Crystal record: MgAu2ZnAl (P3m1)

The starting structure is a calculated one from the Alexandria database (agm005010689).

Structure relaxed by r2SCAN in our DFT code. Relaxed separately: the hybrid HSE06 (our DFT code).

Computing times, on virtual CPUs of a shared AMD EPYC server
Method | k-points | One run
r2SCAN (our DFT code) | 10×10×8 | 64 s on 1 CPU
r2SCAN-L (VASP) | 10×10×8 | not given
LAK (VASP) | 10×10×8 | not given
HSE06 (our DFT code) | 8×8×7 | 70 s on 4 CPUs
One run is the wall time to compute the 5-atom cell from scratch, at fixed geometry with those k-points, plus any analysis of its bands, orbitals and charges, which differs between methods.

The plasma energy is the unscreened one, from the bands' slopes on the Fermi surface, which was sampled on a fine grid of its own, and not on the k-mesh. It is not the plasmon's energy, which is shifted by transitions between bands. Among metals that have been measured, Drude fits to optical data mostly come within 10% of such values for simple and noble metals. They are up to about 40% lower for transition metals and their compounds, and lower still for strongly correlated ones. The mean over directions is a root mean square. Spin-orbit coupling can matter with Au: in tests on metals with 5d elements, it lowered the plasma energy by 5% typically and 17% at most. The resistivity is only the part that phonons cause in a perfect, ordered crystal, by the Boltzmann equation with harmonic phonons and no thermal expansion. In tests, half of 74 compounds measured 1.1 to 2 times r2SCAN's value, or 1.2 to 2.1 times PBEsol's, in part from their defects. A quarter measured more, carbides often several times as much, and a few about a third less than was computed. Spin-orbit coupling is left out, and can matter with Au: in tests with Ta, W, Re, Ir and Pt, leaving it out put the resistivity 4 to 36% low. The mean over directions is the inverse of the mean conductivity, and is near a polycrystal's value. HSE06 tends to make a metal's bands too wide and its moments too large, so a GGA is often nearer to measurement.

Trigonal, P3m1 (No. 156), with a = 4.446 Å, c = 5.248 Å
Mg 1a (0, 0, 0.999)
Al 1c (2/3, 1/3, 0.359)
Zn 1b (1/3, 2/3, 0.664)
Au 1b (1/3, 2/3, 0.181), 1c (2/3, 1/3, 0.840)

At 0 K, r2SCAN finds no imaginary vibration in a supercell of 160 atoms.

Method | Formation energy (eV/atom) | Volume per atom (Å³) | Resistivity from phonons at 300 K (mean over directions), in μΩ cm | Drude plasma energy (mean over directions), in eV
r2SCAN | −0.435 | 17.97 | 8.2 | 6.16
HSE06 | −0.422 | 18.21 | n/a | n/a

It has no band gap in r2SCAN. It has none in HSE06 either.